Relaxed structures: CdZn4SSe4

One point defect at a time was put into CdZn4SSe4: Zn vacancy (site 2 of 4); Se interstitial. The perfect cell has 30 atoms. Its lattice was held, and the atoms relaxed.

CdZn4SSe4 (Cm), relaxed in PBEsol (VASP):
{"group": "Cm", "cell": {"a": 6.927, "b": 3.999, "c": 16.645, "beta": 97.97}, "sites": [["Cd", "2a", 0.0035, 0, 0.01], ["S", "2a", 0.0542, 0, 0.1625], ["Se", "2a", 0.1471, 0.5, 0.941], ["Se", "2a", 0.2482, 0, 0.7448], ["Se", "2a", 0.3492, 0.5, 0.5478], ["Se", "2a", 0.4502, 0, 0.3509], ["Zn", "2a", 0.0979, 0.5, 0.7936], ["Zn", "2a", 0.1989, 0, 0.5969], ["Zn", "2a", 0.2999, 0.5, 0.3999], ["Zn", "2a", 0.4009, 0, 0.2026]]}

A neutral Zn vacancy (site 2 of 4) in CdZn4SSe4 (Cm), 30-atom cell, relaxed in PBEsol (VASP):
29
Lattice="-5.9992 -3.4636 0 5.9992 -3.4636 0 1.9997 1.1545 16.4845" pbc="T T T"
Se 0.001 -4.615 0.983
Se -1.999 -1.154 0.974
Se 2.003 -1.155 0.983
Zn -0.002 -4.62 3.436
Zn -2.001 -1.156 3.427
Zn 1.997 -1.155 3.436
Se -4.004 -2.312 4.246
Se -0.004 -2.306 4.244
Se 4 -2.314 4.244
Zn -4.05 -2.338 6.735
Zn -0.002 -2.251 6.734
Zn 4.049 -2.34 6.734
Se -2.001 -3.465 7.477
Se 1.998 -3.464 7.477
Se -0.001 -0.001 7.608
Zn -1.998 -3.465 9.981
Zn 1.999 -3.461 9.981
Se 0.001 -4.735 10.611
Se -1.902 -1.098 10.61
Se 1.899 -1.095 10.611
Zn 0.002 -4.614 13.026
Zn -2.001 -1.155 13.026
Zn 2.004 -1.155 13.026
S -3.997 -2.307 13.774
S 0.001 -2.31 13.771
S 3.999 -2.307 13.771
Cd -3.993 -2.306 16.273
Cd 0.002 -2.312 16.27
Cd 3.998 -2.306 16.27

A neutral Se interstitial in CdZn4SSe4 (Cm), 30-atom cell, relaxed in PBEsol (VASP):
31
Lattice="-5.9992 -3.4636 0 5.9992 -3.4636 0 1.9997 1.1545 16.4845" pbc="T T T"
Cd -2.226 -3.367 0.425
Se -0.039 -4.596 0.954
Se 3.893 -4.391 1.036
Se 1.731 -1.238 1.125
Zn 0.003 -4.623 3.365
Zn 3.969 -4.554 3.446
Zn 1.919 -1.176 3.513
Se 1.983 -5.763 4.196
Se -0.078 -2.33 4.226
Se 3.985 -2.257 4.217
Zn 2 -5.754 6.611
Zn -0.004 -2.309 6.63
Zn 4.014 -2.281 6.628
Se 6.004 -3.459 7.394
Se -2.001 -3.438 7.41
Se 2.015 -3.448 7.391
Zn 2.07 -3.455 9.805
Zn -1.97 -3.426 9.813
Zn 6.025 -3.445 9.806
Se 0.046 -4.596 10.541
Se 2.047 -1.134 10.547
Se -1.951 -1.138 10.656
Zn 0.201 -4.827 12.913
Zn 2.363 -1.066 12.919
Zn 3.867 -4.473 13.06
S -3.961 -2.45 13.742
S 4.21 -2.26 13.695
Se 1.09 -2.804 13.996
S -1.044 -2.405 14.466
Cd 1.933 -5.742 16.246
Cd 3.899 -2.242 16.182
